Crystal record: PbCaZrTiO6 (F-43m)

PbCaZrTiO6 was built from SrCaZrTiO6 (F-43m) by replacing Sr by Pb.

Method
Quantum ESPRESSO relaxed the cell in PBE, with PseudoDojo 0.4.1 norm-conserving PBE pseudopotentials, cutoffs of 80 Ry for the orbitals and 320 Ry for the density, and Gaussian smearing of 0.02 eV. That geometry also served for the hybrid HSE06 (VASP) and r2SCAN (VASP). A copy was also relaxed with the machine-learned potential MACE-MPA-0.

Computing times, on virtual CPUs of a shared server
Method | k-points | One run
PBE (Quantum ESPRESSO) | 6×6×6 | 3.8 min on 2 CPUs
r2SCAN (VASP) | 6×6×6 | not given
HSE06 (VASP) | 3×3×3 | not given
MACE-MPA-0 | n/a | under 1 s on 1 CPU
One run is the wall time to compute the 10-atom cell from scratch, at fixed geometry with those k-points, plus any analysis of its bands, orbitals and charges, which differs between methods.

A machine-learned potential finds that this structure, once disturbed, distorts and gains at least 57 meV per atom. Spin-orbit coupling is left out of the properties listed below, though the crystal holds Pb.

Properties
Property | Method and value
Band gap (eV) | PBE gives 2.53, HSE06 gives 4.01, r2SCAN gives 2.92
Formation energy (eV/atom) | PBE gives −2.713, MACE-MPA-0 gives −2.856
Volume per atom (Å³) | PBE gives 13.17, MACE-MPA-0 gives 13.36
Harmonic-mean electron mass (m_e) | PBE gives 0.675, r2SCAN gives 0.716

In PBE the gap is direct; the valence edge is mainly O p; the conduction edge is mainly Ti d and Zr d.

Stability
At 0 K, MACE-MPA-0 finds it unstable, with imaginary vibration at the zone centre (down to 191i cm⁻¹).

Structure
Cubic, F-43m (No. 216), with a = 8.077 Å
O 24f (0, 0, 0.243)
Ca 4d (1/4, 1/4, 3/4)
Ti 4a (0, 0, 0)
Pb 4c (1/4, 1/4, 1/4)
Zr 4b (0, 0, 1/2)

Zr has 6 O at 2.08 Å; Ti has 6 O at 1.96 Å.